Crystal record: Mg2Cd3ZnSe6 (P-4m2)

Mg2Cd3ZnSe6 was modelled from Mg2Cd3ZnTe6 (P-4m2; itself made from MgCdTe2 by substitution) by replacing Te by Se.

Method
The geometry is from r2SCAN (our DFT code, 500 eV cutoff) under symmetry constraints. Single-point runs followed with the hybrid HSE06 (VASP).

Computing times, on virtual CPUs of a shared AMD EPYC server
Method | k-points | One run
r2SCAN (our DFT code) | 6×6×2 | 83 s on 1 CPU
GLLB-SC (GPAW) | 6×6×2 | not given
HSE06 (VASP) | 4×4×1 | not given
DD-r2SCANH (VASP) | 4×4×1 | not given
One run is the wall time to compute the 12-atom cell from scratch, at fixed geometry with those k-points, plus any analysis of its bands, orbitals and charges, which differs between methods. One run of DD-r2SCANH (VASP) leaves out the run for its permittivity.

For the thermal conductivity, force constants were fitted to randomly displaced supercells, with k-meshes of their own, for the phonons' Boltzmann equation with three-phonon, four-phonon and isotope scattering. The crystal is perfect, ordered and at its 0 K volume, and conduction and scattering by electrons are left out. With r2SCAN or PBEsol, half of about 90 measured crystals came within a fifth and nine in ten within a factor of 2, not counting the softest and most anharmonic, for which no value is given. A random alloy can conduct several times less than an ordered one, and tens of times less if its masses differ widely. A learned potential lacks long-range dipole forces, and is typically 10 to 25% from DFT.

Structure
The crystal is tetragonal (P-4m2). Its primitive cell in POSCAR format:
Mg2Cd3ZnSe6
1.0
4.2322 0 0
0 4.2322 0
0 0 18.0135
Mg Zn Cd Se
2 1 3 6
Direct
0.5 0.5 0.1695
0.5 0.5 0.8305
0.5 0.5 0.5
0 0 0
0 0 0.3389
0 0 0.661
0 0.5 0.0884
0.5 0 0.2505
0 0.5 0.4273
0.5 0 0.5727
0 0.5 0.7495
0.5 0 0.9116

Properties
Property | r2SCAN | HSE06
Band gap (eV) | 1.75 | 2.22
Formation energy (eV/atom) | −1.003 | n/a
Volume per atom (Å³) | 26.89 | n/a
Mean lattice thermal conductivity at 300 K (W/(m K)) | 6.16 | n/a

In r2SCAN the gap is direct; the valence edge is mainly Se p; the conduction edge is mainly Cd s and Se s. OptB88-vdW in the program VASP disagrees on the band gap, giving 1.13 eV. PBEsol in our DFT code disagrees on the band gap, giving 1.15 eV.

Stability
At 0 K, r2SCAN finds no imaginary vibration at the zone centre.